Relaxed structures: HfZrMoN3

In HfZrMoN3, one Mo atom in 8 was replaced by Sn or W. All runs used one cell of 48 atoms, in which the atoms and the lattice relaxed.

Sn substituting for Mo in HfZrMoN3 (P63mc), 1 in 8, relaxed in r2SCAN:
{"group": "P3m1", "cell": {"a": 6.146, "c": 16.579}, "sites": [["Hf", "1a", 0, 0, 0.7504], ["Hf", "1c", "2/3", "1/3", 0.2526], ["Hf", "3d", 0.0001, 0.5001, 0.7506], ["Hf", "3d", 0.1669, 0.3337, 0.2523], ["Mo", "1c", "2/3", "1/3", 0.5827], ["Mo", "3d", 0.0025, 0.5012, 0.0835], ["Mo", "3d", 0.1672, 0.3344, 0.5829], ["N", "1b", "1/3", "2/3", 0.006], ["N", "1b", "1/3", "2/3", 0.1636], ["N", "1b", "1/3", "2/3", 0.3318], ["N", "1b", "1/3", "2/3", 0.506], ["N", "1b", "1/3", "2/3", 0.6636], ["N", "1b", "1/3", "2/3", 0.831], ["N", "3d", 0.3321, 0.1661, 0.3322], ["N", "3d", 0.3325, 0.1663, 0.8306], ["N", "3d", 0.3329, 0.1665, 0.5059], ["N", "3d", 0.3334, 0.1667, 0.6633], ["N", "3d", 0.339, 0.1695, 0.1656], ["N", "3d", 0.3396, 0.1698, 0.0032], ["Sn", "1a", 0, 0, 0.0829], ["Zr", "1a", 0, 0, 0.416], ["Zr", "1c", "2/3", "1/3", 0.9138], ["Zr", "3d", 0.0001, 0.5001, 0.4156], ["Zr", "3d", 0.167, 0.334, 0.914]]}

Sn substituting for Mo in HfZrMoN3 (P63mc), 1 in 8, relaxed in PBEsol:
{"group": "P3m1", "cell": {"a": 6.12, "c": 16.407}, "sites": [["Hf", "1a", 0, 0, 0.75], ["Hf", "1c", "2/3", "1/3", 0.2535], ["Hf", "3d", 0.0004, 0.5002, 0.7503], ["Hf", "3d", 0.167, 0.334, 0.252], ["Mo", "1c", "2/3", "1/3", 0.5826], ["Mo", "3d", 0.167, 0.3341, 0.5829], ["Mo", "3d", 0.5004, 0.0007, 0.0833], ["N", "1b", "1/3", "2/3", 0.0061], ["N", "1b", "1/3", "2/3", 0.1631], ["N", "1b", "1/3", "2/3", 0.3323], ["N", "1b", "1/3", "2/3", 0.5061], ["N", "1b", "1/3", "2/3", 0.663], ["N", "1b", "1/3", "2/3", 0.8313], ["N", "3d", 0.3314, 0.1657, 0.3329], ["N", "3d", 0.3317, 0.1658, 0.8307], ["N", "3d", 0.3331, 0.1665, 0.506], ["N", "3d", 0.3336, 0.1668, 0.6628], ["N", "3d", 0.3444, 0.1722, 0.1657], ["N", "3d", 0.3455, 0.1728, 0.0028], ["Sn", "1a", 0, 0, 0.0828], ["Zr", "1a", 0, 0, 0.4165], ["Zr", "1c", "2/3", "1/3", 0.913], ["Zr", "3d", 0.0003, 0.5002, 0.4161], ["Zr", "3d", 0.1671, 0.3341, 0.9145]]}

Sn substituting for Mo in HfZrMoN3 (P63mc), 1 in 8, relaxed in HSE06:
{"group": "P3m1", "cell": {"a": 6.132, "c": 16.433}, "sites": [["Hf", "1a", 0, 0, 0.7502], ["Hf", "1c", "2/3", "1/3", 0.2522], ["Hf", "3d", 0.1668, 0.3336, 0.2524], ["Hf", "3d", 0.5002, 0.0003, 0.7509], ["Mo", "1c", "2/3", "1/3", 0.5833], ["Mo", "3d", 0.0008, 0.5004, 0.0834], ["Mo", "3d", 0.1743, 0.3487, 0.5827], ["N", "1b", "1/3", "2/3", 0.0062], ["N", "1b", "1/3", "2/3", 0.1629], ["N", "1b", "1/3", "2/3", 0.3319], ["N", "1b", "1/3", "2/3", 0.504], ["N", "1b", "1/3", "2/3", 0.6638], ["N", "1b", "1/3", "2/3", 0.832], ["N", "3d", 0.3302, 0.1651, 0.5058], ["N", "3d", 0.3313, 0.1657, 0.6629], ["N", "3d", 0.3326, 0.1663, 0.3327], ["N", "3d", 0.333, 0.1665, 0.8312], ["N", "3d", 0.3372, 0.1686, 0.1651], ["N", "3d", 0.3379, 0.1689, 0.0031], ["Sn", "1a", 0, 0, 0.0827], ["Zr", "1a", 0, 0, 0.4163], ["Zr", "1c", "2/3", "1/3", 0.9145], ["Zr", "3d", 0.1671, 0.3342, 0.9141], ["Zr", "3d", 0.5002, 0.0004, 0.4157]]}

W substituting for Mo in HfZrMoN3 (P63mc), 1 in 8, relaxed in r2SCAN:
{"group": "P3m1", "cell": {"a": 6.091, "c": 16.68}, "sites": [["Hf", "1a", 0, 0, 0.7507], ["Hf", "1c", "2/3", "1/3", 0.2508], ["Hf", "3d", 0.1671, 0.3343, 0.2516], ["Hf", "3d", 0.5002, 0.0004, 0.7507], ["Mo", "1c", "2/3", "1/3", 0.583], ["Mo", "3d", 0.0003, 0.5002, 0.0831], ["Mo", "3d", 0.1666, 0.3332, 0.583], ["N", "1b", "1/3", "2/3", 0.0062], ["N", "1b", "1/3", "2/3", 0.1634], ["N", "1b", "1/3", "2/3", 0.3318], ["N", "1b", "1/3", "2/3", 0.5065], ["N", "1b", "1/3", "2/3", 0.6629], ["N", "1b", "1/3", "2/3", 0.8312], ["N", "3d", 0.3277, 0.1639, 0.0069], ["N", "3d", 0.3282, 0.1641, 0.1622], ["N", "3d", 0.3332, 0.1666, 0.5064], ["N", "3d", 0.3332, 0.1666, 0.663], ["N", "3d", 0.3338, 0.1669, 0.8313], ["N", "3d", 0.3338, 0.1669, 0.3316], ["W", "1a", 0, 0, 0.0834], ["Zr", "1a", 0, 0, 0.4154], ["Zr", "1c", "2/3", "1/3", 0.9154], ["Zr", "3d", 0.167, 0.3339, 0.9145], ["Zr", "3d", 0.5001, 0.0002, 0.4155]]}

W substituting for Mo in HfZrMoN3 (P63mc), 1 in 8, relaxed in PBEsol:
{"group": "P3m1", "cell": {"a": 6.06, "c": 16.506}, "sites": [["Hf", "1a", 0, 0, 0.7506], ["Hf", "1c", "2/3", "1/3", 0.2507], ["Hf", "3d", 0.167, 0.334, 0.2515], ["Hf", "3d", 0.5001, 0.0002, 0.7505], ["Mo", "1c", "2/3", "1/3", 0.5829], ["Mo", "3d", 0.0007, 0.5004, 0.083], ["Mo", "3d", 0.1666, 0.3332, 0.5829], ["N", "1b", "1/3", "2/3", 0.0059], ["N", "1b", "1/3", "2/3", 0.163], ["N", "1b", "1/3", "2/3", 0.3322], ["N", "1b", "1/3", "2/3", 0.5063], ["N", "1b", "1/3", "2/3", 0.6626], ["N", "1b", "1/3", "2/3", 0.8316], ["N", "3d", 0.3287, 0.1643, 0.0066], ["N", "3d", 0.3291, 0.1645, 0.1621], ["N", "3d", 0.3332, 0.1666, 0.5062], ["N", "3d", 0.3332, 0.1666, 0.6626], ["N", "3d", 0.3338, 0.1669, 0.332], ["N", "3d", 0.3338, 0.1669, 0.8317], ["W", "1a", 0, 0, 0.0833], ["Zr", "1a", 0, 0, 0.4158], ["Zr", "1c", "2/3", "1/3", 0.9158], ["Zr", "3d", 0.1669, 0.3338, 0.9149], ["Zr", "3d", 0.5001, 0.0002, 0.4158]]}

W substituting for Mo in HfZrMoN3 (P63mc), 1 in 8, relaxed in HSE06:
{"group": "P3m1", "cell": {"a": 6.062, "c": 16.588}, "sites": [["Hf", "1a", 0, 0, 0.7511], ["Hf", "1c", "2/3", "1/3", 0.2508], ["Hf", "3d", 0.1673, 0.3345, 0.2518], ["Hf", "3d", 0.5003, 0.0006, 0.7509], ["Mo", "1c", "2/3", "1/3", 0.583], ["Mo", "3d", 0.1666, 0.3331, 0.5831], ["Mo", "3d", 0.5008, 0.0015, 0.0831], ["N", "1b", "1/3", "2/3", 0.0061], ["N", "1b", "1/3", "2/3", 0.1628], ["N", "1b", "1/3", "2/3", 0.3322], ["N", "1b", "1/3", "2/3", 0.5068], ["N", "1b", "1/3", "2/3", 0.6619], ["N", "1b", "1/3", "2/3", 0.8318], ["N", "3d", 0.3273, 0.1637, 0.007], ["N", "3d", 0.3282, 0.1641, 0.1613], ["N", "3d", 0.333, 0.1665, 0.5067], ["N", "3d", 0.333, 0.1665, 0.6619], ["N", "3d", 0.334, 0.167, 0.3322], ["N", "3d", 0.334, 0.167, 0.8318], ["W", "1a", 0, 0, 0.0832], ["Zr", "1a", 0, 0, 0.4153], ["Zr", "1c", "2/3", "1/3", 0.9157], ["Zr", "3d", 0.1671, 0.3343, 0.9146], ["Zr", "3d", 0.5002, 0.0005, 0.4155]]}
